Relaxed structures: GeS2

Films of GeS2 with (110) faces were cut to different thicknesses. Each has the bulk's composition, and bare surfaces. The in-plane lattice was held at the bulk's, and all atoms relaxed.

The (110) surface of GeS2 (I-42d), 5.9 Å film, relaxed in PBEsol (GPAW):
9
Lattice="5.994 -0.0002 0 -0.819 5.9378 0 0 0 17.0171" pbc="T T F"
S 4.029 3.905 5.509
S 2.269 0.713 6.61
Ge 2.882 2.841 6.813
S 5.239 0.621 8.397
Ge 2.309 5.823 8.509
S 1.869 3.632 8.62
Ge -0.652 5.663 10.204
S 2.191 0.623 10.407
S 4.444 4.381 11.508

The (110) surface of GeS2 (I-42d), 7.9 Å film, relaxed in PBEsol (GPAW):
12
Lattice="5.994 -0.0002 0 -0.819 5.9378 0 0 0 18.9862" pbc="T T F"
S 4.274 3.902 5.637
S 2.239 0.804 6.605
Ge 2.964 2.9 6.83
S 5.135 0.638 8.526
S 1.715 3.691 8.478
Ge 2.194 5.878 8.515
S 2.138 0.638 10.461
S 4.712 3.691 10.508
Ge -0.803 5.879 10.471
Ge -0.033 2.9 12.157
S 5.236 0.803 12.381
S 1.277 3.902 13.349

The (110) surface of GeS2 (I-42d), 9.8 Å film, relaxed in PBEsol (GPAW):
15
Lattice="5.994 -0.0002 0 -0.819 5.9378 0 0 0 20.9554" pbc="T T F"
S 4.226 3.894 5.623
S 2.23 0.775 6.59
Ge 2.942 2.876 6.83
S 5.108 0.641 8.522
S 1.716 3.659 8.502
Ge 2.174 5.849 8.503
S 2.124 0.692 10.417
Ge 0 0 10.478
S 4.78 3.739 10.538
S 5.238 0.79 12.433
Ge -0.322 2.985 12.453
S 1.785 3.737 12.453
Ge 2.728 2.631 14.125
S 4.711 3.623 14.366
S 1.895 1.219 15.332
